Relaxed structures: Y6Au5Sn

Films of Y6Au5Sn with (010) faces were cut to different thicknesses. Each has the bulk's composition, and bare surfaces. Indices refer to the conventional cell of the ordered crystal (Cmmm). On the cubic axes of the simpler crystal in which Sn and Au aren't told apart, (010) is of the type {110}. The in-plane lattice was held at the bulk's, and all atoms relaxed.

Y6Au5Sn (Cmmm), relaxed in PBEsol:
{"group": "Cmmm", "cell": {"a": 5.032, "b": 15.177, "c": 7.212}, "sites": [["Au", "2b", 0, 0.5, 0], ["Au", "4i", 0, 0.1671, 0], ["Au", "4j", 0, 0.1594, 0.5], ["Sn", "2c", 0, 0.5, 0.5], ["Y", "4k", 0, 0, 0.2399], ["Y", "8n", 0, 0.3294, 0.2468]]}

Y6Au5Sn (Cmmm), relaxed in r2SCAN+D3(BJ):
{"group": "Cmmm", "cell": {"a": 5.065, "b": 15.236, "c": 7.241}, "sites": [["Au", "2b", 0, 0.5, 0], ["Au", "4i", 0, 0.1661, 0], ["Au", "4j", 0, 0.1624, 0.5], ["Sn", "2c", 0, 0.5, 0.5], ["Y", "4k", 0, 0, 0.241], ["Y", "8n", 0, 0.3293, 0.2461]]}

The (010) surface of Y6Au5Sn (Cmmm), 7.6 Å film, relaxed in r2SCAN:
12
Lattice="7.2798 0 0 0 5.0964 0 0 0 18.1779" pbc="T T F"
Y 1.778 0 6.501
Y 5.502 0 6.501
Au 0 2.548 6.717
Au 3.64 2.548 6.788
Au 0 0 9.089
Sn 3.64 0 9.089
Y 1.747 2.548 9.089
Y 5.533 2.548 9.089
Au 3.64 2.548 11.389
Au 0 2.548 11.461
Y 1.778 0 11.677
Y 5.502 0 11.677

The (010) surface of Y6Au5Sn (Cmmm), 7.6 Å film, relaxed in PBEsol:
12
Lattice="7.212 0 0 0 5.0318 0 0 0 18.1779" pbc="T T F"
Y 1.765 0 6.519
Y 5.447 0 6.519
Au 0 2.516 6.74
Au 3.606 2.516 6.823
Au 0 0 9.089
Sn 3.606 0 9.089
Y 1.729 2.516 9.089
Y 5.483 2.516 9.089
Au 0 2.516 11.438
Au 3.606 2.516 11.354
Y 1.765 0 11.659
Y 5.447 0 11.659

The (010) surface of Y6Au5Sn (Cmmm), 7.6 Å film, relaxed in r2SCAN+D3(BJ):
12
Lattice="7.2404 0 0 0 5.0647 0 0 0 18.1779" pbc="T T F"
Y 1.77 0 6.49
Y 5.47 0 6.49
Au 0 2.532 6.718
Au 3.62 2.532 6.789
Au 0 0 9.089
Sn 3.62 0 9.089
Y 1.737 2.532 9.089
Y 5.503 2.532 9.089
Au 3.62 2.532 11.389
Au 0 2.532 11.46
Y 1.77 0 11.688
Y 5.47 0 11.688

The (010) surface of Y6Au5Sn (Cmmm), 15.2 Å film, relaxed in r2SCAN:
24
Lattice="7.2798 0 0 0 5.0964 0 0 0 25.7662" pbc="T T F"
Y 1.776 0 6.396
Y 5.504 0 6.396
Au 0 2.548 6.678
Au 3.64 2.548 6.776
Au 0 0 8.746
Sn 3.64 0 8.967
Y 1.741 2.548 9.075
Y 5.539 2.548 9.075
Y 1.794 0 11.625
Y 5.486 0 11.625
Au 0 2.548 11.7
Au 3.64 2.548 11.711
Au 0 0 14.066
Au 3.64 0 14.055
Y 1.794 2.548 14.141
Y 5.486 2.548 14.141
Y 1.741 0 16.691
Y 5.539 0 16.691
Sn 3.64 2.548 16.799
Au 0 2.548 17.021
Au 3.64 0 18.99
Au 0 0 19.088
Y 1.776 2.548 19.37
Y 5.504 2.548 19.37

The (010) surface of Y6Au5Sn (Cmmm), 15.2 Å film, relaxed in PBEsol:
24
Lattice="7.212 0 0 0 5.0318 0 0 0 25.7662" pbc="T T F"
Y 1.765 0 6.451
Y 5.447 0 6.451
Au 0 2.516 6.75
Au 3.606 2.516 6.862
Au 0 0 8.776
Sn 3.606 0 8.996
Y 1.722 2.516 9.126
Y 5.49 2.516 9.126
Y 1.781 0 11.631
Y 5.431 0 11.631
Au 0 2.516 11.729
Au 3.606 2.516 11.694
Au 0 0 14.037
Au 3.606 0 14.072
Y 1.781 2.516 14.135
Y 5.431 2.516 14.135
Y 1.722 0 16.64
Y 5.49 0 16.64
Sn 3.606 2.516 16.77
Au 0 2.516 16.991
Au 3.606 0 18.904
Au 0 0 19.016
Y 1.765 2.516 19.315
Y 5.447 2.516 19.315

The (010) surface of Y6Au5Sn (Cmmm), 15.2 Å film, relaxed in r2SCAN+D3(BJ):
24
Lattice="7.2404 0 0 0 5.0647 0 0 0 25.7662" pbc="T T F"
Y 1.767 0 6.404
Y 5.474 0 6.404
Au 0 2.532 6.702
Au 3.62 2.532 6.8
Au 0 0 8.768
Sn 3.62 0 8.975
Y 1.732 2.532 9.099
Y 5.509 2.532 9.099
Y 1.785 0 11.624
Y 5.455 0 11.624
Au 0 2.532 11.713
Au 3.62 2.532 11.716
Au 0 0 14.054
Au 3.62 0 14.051
Y 1.785 2.532 14.142
Y 5.455 2.532 14.142
Y 1.732 0 16.667
Y 5.509 0 16.667
Sn 3.62 2.532 16.791
Au 0 2.532 16.998
Au 3.62 0 18.966
Au 0 0 19.064
Y 1.767 2.532 19.362
Y 5.474 2.532 19.362

The (010) surface of Y6Au5Sn (Cmmm), 22.8 Å film, relaxed in r2SCAN:
36
Lattice="7.2798 0 0 0 5.0964 0 0 0 33.3546" pbc="T T F"
Y 1.776 0 6.38
Y 5.504 0 6.38
Au 0 2.548 6.64
Au 3.64 2.548 6.753
Au 0 0 8.743
Sn 3.64 0 8.96
Y 1.741 2.548 9.041
Y 5.539 2.548 9.041
Y 1.791 0 11.608
Y 5.489 0 11.608
Au 0 2.548 11.623
Au 3.64 2.548 11.569
Au 0 0 14.11
Au 3.64 0 14.106
Y 1.791 2.548 14.068
Y 5.489 2.548 14.068
Y 1.754 0 16.677
Y 5.526 0 16.677
Au 0 2.548 16.677
Sn 3.64 2.548 16.677
Au 0 0 19.245
Au 3.64 0 19.249
Y 1.791 2.548 19.287
Y 5.489 2.548 19.287
Y 1.791 0 21.746
Y 5.489 0 21.746
Au 0 2.548 21.731
Au 3.64 2.548 21.786
Y 1.741 2.548 24.313
Y 5.539 2.548 24.313
Sn 3.64 0 24.395
Au 0 0 24.612
Au 3.64 2.548 26.601
Au 0 2.548 26.715
Y 1.776 0 26.975
Y 5.504 0 26.975

The (010) surface of Y6Au5Sn (Cmmm), 22.8 Å film, relaxed in PBEsol:
36
Lattice="7.212 0 0 0 5.0318 0 0 0 33.3546" pbc="T T F"
Y 1.765 0 6.479
Y 5.447 0 6.479
Au 0 2.516 6.75
Au 3.606 2.516 6.875
Au 0 0 8.821
Sn 3.606 0 9.036
Y 1.721 2.516 9.129
Y 5.491 2.516 9.129
Au 3.606 2.516 11.577
Y 1.782 0 11.664
Y 5.43 0 11.664
Au 0 2.516 11.687
Au 0 0 14.121
Y 1.78 2.516 14.101
Y 5.432 2.516 14.101
Au 3.606 0 14.208
Y 1.731 0 16.677
Y 5.481 0 16.677
Au 0 2.516 16.677
Sn 3.606 2.516 16.677
Au 3.606 0 19.147
Au 0 0 19.233
Y 1.78 2.516 19.254
Y 5.432 2.516 19.254
Y 1.782 0 21.691
Y 5.43 0 21.691
Au 0 2.516 21.668
Au 3.606 2.516 21.777
Y 1.721 2.516 24.225
Y 5.491 2.516 24.225
Sn 3.606 0 24.318
Au 0 0 24.533
Au 3.606 2.516 26.479
Au 0 2.516 26.605
Y 1.765 0 26.875
Y 5.447 0 26.875

The (010) surface of Y6Au5Sn (Cmmm), 22.8 Å film, relaxed in r2SCAN+D3(BJ):
36
Lattice="7.2404 0 0 0 5.0647 0 0 0 33.3546" pbc="T T F"
Y 1.767 0 6.412
Y 5.474 0 6.412
Au 0 2.532 6.686
Au 3.62 2.532 6.799
Au 0 0 8.791
Sn 3.62 0 8.993
Y 1.731 2.532 9.086
Y 5.509 2.532 9.086
Y 1.782 0 11.633
Y 5.458 0 11.633
Au 3.62 2.532 11.592
Au 0 2.532 11.656
Au 0 0 14.123
Au 3.62 0 14.131
Y 1.783 2.532 14.085
Y 5.457 2.532 14.085
Y 1.745 0 16.677
Y 5.495 0 16.677
Au 0 2.532 16.677
Sn 3.62 2.532 16.677
Au 0 0 19.231
Au 3.62 0 19.223
Y 1.783 2.532 19.27
Y 5.457 2.532 19.27
Y 1.782 0 21.722
Y 5.458 0 21.722
Au 0 2.532 21.699
Au 3.62 2.532 21.763
Y 1.731 2.532 24.268
Y 5.509 2.532 24.268
Sn 3.62 0 24.362
Au 0 0 24.564
Au 3.62 2.532 26.555
Au 0 2.532 26.669
Y 1.767 0 26.942
Y 5.474 0 26.942
